Crystal record: YPt2Pd (P4/mmm)

The starting structure is a calculated one from the Alexandria database (agm002359428).

How was it computed?
The geometry is from r2SCAN (our DFT code, 500 eV cutoff) under symmetry constraints. Values from the hybrid HSE06 (our DFT code) follow a separate relaxation.

Computing times, on virtual CPUs of a shared AMD EPYC server
Method | k-points | One run
r2SCAN (our DFT code) | 10×10×10 | 47 s on 1 CPU
MS2 (GPAW) | 10×10×10 | not given
HSE06 (our DFT code) | 8×8×8 | 38 s on 4 CPUs
HISS (our DFT code) | 8×8×8 | 33 s on 4 CPUs
One run is the wall time to compute the 4-atom cell from scratch, at fixed geometry with those k-points, plus any analysis of its bands, orbitals and charges, which differs between methods.

The plasma energy is the unscreened one, from the bands' slopes on the Fermi surface, which was sampled on a fine grid of its own, and not on the k-mesh. It is not the plasmon's energy, which is shifted by transitions between bands. Among metals that have been measured, Drude fits to optical data mostly come within 10% of such values for simple and noble metals. They are up to about 40% lower for transition metals and their compounds, and lower still for strongly correlated ones. The mean over directions is a root mean square. Spin-orbit coupling can matter with Pt: in tests on metals with 5d elements, it lowered the plasma energy by 5% typically and 17% at most. The resistivity is only the part that phonons cause in a perfect, ordered crystal, by the Boltzmann equation with harmonic phonons and no thermal expansion. In tests, half of 74 compounds measured 1.1 to 2 times r2SCAN's value, or 1.2 to 2.1 times PBEsol's, in part from their defects. A quarter measured more, carbides often several times as much, and a few about a third less than was computed. Spin-orbit coupling is left out, and can matter with Pt: in tests with Ta, W, Re, Ir and Pt, leaving it out put the resistivity 4 to 36% low. The mean over directions is the inverse of the mean conductivity, and is near a polycrystal's value. HSE06 tends to make a metal's bands too wide and its moments too large, so a GGA is often nearer to measurement.

Where are the atoms?
The crystal is tetragonal (P4/mmm). Its primitive cell in JSON:
{"lattice_angstrom": [[4.0654, 0.0, 0.0], [0.0, 4.0654, 0.0], [0.0, 0.0, 4.1598]], "species": ["Y", "Pd", "Pt", "Pt"], "fractional": [[0.0, 0.0, 0.0], [0.5, 0.5, 0.0], [0.0, 0.5, 0.5], [0.5, 0.0, 0.5]]}

What does the calculation predict?
Formation energy (eV/atom): r2SCAN gives −1.024, HSE06 gives −1.139
Volume per atom (Å³): r2SCAN gives 17.19, HSE06 gives 17.11
Resistivity from phonons at 300 K (mean over directions), in μΩ cm: r2SCAN gives 13.1
Drude plasma energy (mean over directions), in eV: r2SCAN gives 4.98

It has no band gap in r2SCAN, and the states at the Fermi level are mainly Pt d and Pd d. It has none in HSE06 or HISS either.

What is known of its stability?
At 0 K, r2SCAN finds no imaginary vibration in a supercell of 108 atoms.